Relaxed structures: W2ZrS6

Biaxial strain was applied to W2ZrS6 in the (0001) plane. Positive strain is tensile. The atoms and the rest of the lattice relaxed, so that the only stress is the imposed one.

W2ZrS6 (P3m1), -0.5% biaxial strain in the (0001) plane, relaxed in PBE+D3(BJ) (VASP):
{"group": "P3m1", "cell": {"a": 3.254, "c": 17.959}, "sites": [["S", "1a", 0, 0, 0.2407], ["S", "1a", 0, 0, 0.4255], ["S", "1b", "1/3", "2/3", 0.5842], ["S", "1b", "1/3", "2/3", 0.7553], ["S", "1c", "2/3", "1/3", 0.0849], ["S", "1c", "2/3", "1/3", 0.9137], ["W", "1a", 0, 0, 0.9992], ["W", "1c", "2/3", "1/3", 0.6698], ["Zr", "1b", "1/3", "2/3", 0.3329]]}

W2ZrS6 (P3m1), -1% biaxial strain in the (0001) plane, relaxed in PBE+D3(BJ) (VASP):
{"group": "P3m1", "cell": {"a": 3.238, "c": 17.992}, "sites": [["S", "1a", 0, 0, 0.2405], ["S", "1a", 0, 0, 0.4255], ["S", "1b", "1/3", "2/3", 0.584], ["S", "1b", "1/3", "2/3", 0.7555], ["S", "1c", "2/3", "1/3", 0.0851], ["S", "1c", "2/3", "1/3", 0.9137], ["W", "1a", 0, 0, 0.9993], ["W", "1c", "2/3", "1/3", 0.6697], ["Zr", "1b", "1/3", "2/3", 0.3328]]}

W2ZrS6 (P3m1), -1.5% biaxial strain in the (0001) plane, relaxed in PBE+D3(BJ) (VASP):
{"group": "P3m1", "cell": {"a": 3.221, "c": 18.025}, "sites": [["S", "1a", 0, 0, 0.2404], ["S", "1a", 0, 0, 0.4256], ["S", "1b", "1/3", "2/3", 0.5838], ["S", "1b", "1/3", "2/3", 0.7556], ["S", "1c", "2/3", "1/3", 0.0853], ["S", "1c", "2/3", "1/3", 0.9136], ["W", "1a", 0, 0, 0.9993], ["W", "1c", "2/3", "1/3", 0.6697], ["Zr", "1b", "1/3", "2/3", 0.3328]]}

W2ZrS6 (P3m1), -1.5% biaxial strain in the (0001) plane, other dimensions held, relaxed in PBE+D3(BJ) (VASP):
{"group": "P3m1", "cell": {"a": 3.221, "c": 17.925}, "sites": [["S", "1a", 0, 0, 0.2399], ["S", "1a", 0, 0, 0.4261], ["S", "1b", "1/3", "2/3", 0.5833], ["S", "1b", "1/3", "2/3", 0.756], ["S", "1c", "2/3", "1/3", 0.0858], ["S", "1c", "2/3", "1/3", 0.9132], ["W", "1a", 0, 0, 0.9994], ["W", "1c", "2/3", "1/3", 0.6697], ["Zr", "1b", "1/3", "2/3", 0.3328]]}
